Relaxed structures: Mg3Zr4

One point defect at a time was put into Mg3Zr4: Mg vacancy; Zr vacancy (next to 3 Mg and 9 Zr). The perfect cell has 28 atoms. Its lattice was held, and the atoms relaxed.

Mg3Zr4 (P63/m), relaxed in PBEsol (our DFT code):
{"group": "P6_3/m", "cell": {"a": 8.459, "c": 4.968}, "sites": [["Mg", "6h", 0.0483, 0.8099, 0.25], ["Zr", "2c", "1/3", "2/3", 0.25], ["Zr", "6h", 0.0997, 0.6234, 0.75]]}

Mg3Zr4 (P63/m), relaxed in SG4 (VASP):
{"group": "P6_3/m", "cell": {"a": 8.475, "c": 4.978}, "sites": [["Mg", "6h", 0.0482, 0.8099, 0.75], ["Zr", "2d", "1/3", "2/3", 0.75], ["Zr", "6h", 0.0996, 0.6237, 0.25]]}

A neutral Mg vacancy in Mg3Zr4 (P63/m), 28-atom cell, relaxed in r2SCAN (our DFT code):
27
Lattice="8.5625 0 0 -4.2813 7.4154 0 0 0 10.0106" pbc="T T T"
Zr 4.933 0.731 1.251
Zr 2.489 2.754 1.251
Zr 5.447 3.855 1.251
Zr 0.013 4.902 1.251
Mg 3.085 5.985 1.251
Mg -2.466 7.008 1.251
Mg 6.746 0.375 3.743
Mg 1.204 1.412 3.742
Zr 1.81 4.647 3.734
Zr -0.659 6.684 3.731
Zr 4.304 2.488 3.757
Zr -1.175 3.534 3.752
Mg 4.885 5.665 3.753
Zr 4.91 0.731 6.257
Mg -0.617 1.766 6.257
Zr 2.45 2.78 6.257
Zr 5.466 3.912 6.257
Zr 0.003 4.955 6.257
Mg 3.059 6.001 6.257
Mg -2.458 7.057 6.257
Mg 6.746 0.375 8.771
Mg 1.204 1.412 8.771
Zr 4.304 2.488 8.756
Zr -1.175 3.534 8.762
Zr 1.81 4.647 8.779
Mg 4.885 5.665 8.76
Zr -0.659 6.684 8.782

A neutral Mg vacancy in Mg3Zr4 (P63/m), 28-atom cell, relaxed in PBEsol (our DFT code):
27
Lattice="8.4589 0 0 -4.2294 7.3256 0 0 0 9.9357" pbc="T T T"
Zr 4.839 0.702 1.242
Zr 2.482 2.739 1.242
Zr 5.405 3.774 1.242
Zr 0.01 4.824 1.242
Mg 3.041 5.912 1.242
Mg -2.433 6.925 1.242
Mg 6.662 0.385 3.695
Mg 1.189 1.413 3.696
Zr 4.254 2.455 3.731
Zr -1.168 3.511 3.729
Zr 1.776 4.589 3.713
Mg 4.828 5.582 3.721
Zr -0.637 6.605 3.706
Zr 4.841 0.715 6.21
Mg -0.609 1.749 6.21
Zr 2.43 2.758 6.21
Zr 5.408 3.844 6.21
Zr -0.003 4.888 6.21
Mg 3.017 5.928 6.21
Mg -2.421 6.974 6.21
Mg 6.662 0.385 8.724
Mg 1.189 1.413 8.724
Zr 4.254 2.455 8.688
Zr -1.168 3.511 8.69
Zr 1.776 4.589 8.706
Mg 4.828 5.582 8.698
Zr -0.637 6.605 8.713

A neutral Mg vacancy in Mg3Zr4 (P63/m), 28-atom cell, relaxed in SG4 (VASP):
27
Lattice="8.4747 0 0 -4.2373 7.3393 0 0 0 9.9556" pbc="T T T"
Zr 4.853 0.714 1.244
Zr 2.476 2.746 1.244
Zr 5.408 3.791 1.244
Zr 0.013 4.842 1.244
Mg 3.049 5.927 1.244
Mg -2.44 6.941 1.244
Mg 6.674 0.383 3.705
Mg 1.191 1.41 3.706
Zr 4.258 2.459 3.739
Zr -1.168 3.51 3.732
Zr 1.784 4.596 3.721
Mg 4.839 5.592 3.731
Zr -0.639 6.615 3.713
Zr 4.852 0.718 6.222
Mg -0.611 1.753 6.222
Zr 2.432 2.761 6.222
Zr 5.418 3.854 6.222
Zr -0.001 4.899 6.222
Mg 3.024 5.938 6.222
Mg -2.425 6.986 6.222
Mg 6.674 0.383 8.739
Mg 1.191 1.41 8.739
Zr 4.258 2.459 8.706
Zr -1.168 3.51 8.712
Zr 1.784 4.596 8.724
Mg 4.839 5.592 8.714
Zr -0.639 6.615 8.731

A neutral Zr vacancy (next to 3 Mg and 9 Zr) in Mg3Zr4 (P63/m), 28-atom cell, relaxed in r2SCAN (our DFT code):
{"group": "P-6", "cell": {"a": 8.563, "c": 10.011}, "sites": [["Mg", "3j", 0.0586, 0.2435, 0], ["Mg", "3k", 0.0485, 0.2389, 0.5], ["Mg", "6l", 0.2358, 0.1886, 0.2511], ["Zr", "1d", "1/3", "2/3", 0.5], ["Zr", "2i", "2/3", "1/3", 0.2511], ["Zr", "3j", 0.4731, 0.3611, 0], ["Zr", "3k", 0.4737, 0.3741, 0.5], ["Zr", "6l", 0.0976, 0.4793, 0.2487]]}

A neutral Zr vacancy (next to 3 Mg and 9 Zr) in Mg3Zr4 (P63/m), 28-atom cell, relaxed in PBEsol (our DFT code):
{"group": "P-6", "cell": {"a": 8.459, "c": 9.936}, "sites": [["Mg", "3j", 0.0603, 0.2483, 0], ["Mg", "3k", 0.0493, 0.2406, 0.5], ["Mg", "6l", 0.2372, 0.1891, 0.2507], ["Zr", "1d", "1/3", "2/3", 0.5], ["Zr", "2i", "2/3", "1/3", 0.2509], ["Zr", "3j", 0.476, 0.3652, 0], ["Zr", "3k", 0.4755, 0.3758, 0.5], ["Zr", "6l", 0.0981, 0.4817, 0.249]]}

A neutral Zr vacancy (next to 3 Mg and 9 Zr) in Mg3Zr4 (P63/m), 28-atom cell, relaxed in SG4 (VASP):
{"group": "P-6", "cell": {"a": 8.475, "c": 9.956}, "sites": [["Mg", "3j", 0.06, 0.2474, 0], ["Mg", "3k", 0.0492, 0.2405, 0.5], ["Mg", "6l", 0.237, 0.1891, 0.2508], ["Zr", "1d", "1/3", "2/3", 0.5], ["Zr", "2i", "2/3", "1/3", 0.2508], ["Zr", "3j", 0.4752, 0.3642, 0], ["Zr", "3k", 0.4753, 0.3756, 0.5], ["Zr", "6l", 0.0979, 0.4813, 0.2488]]}
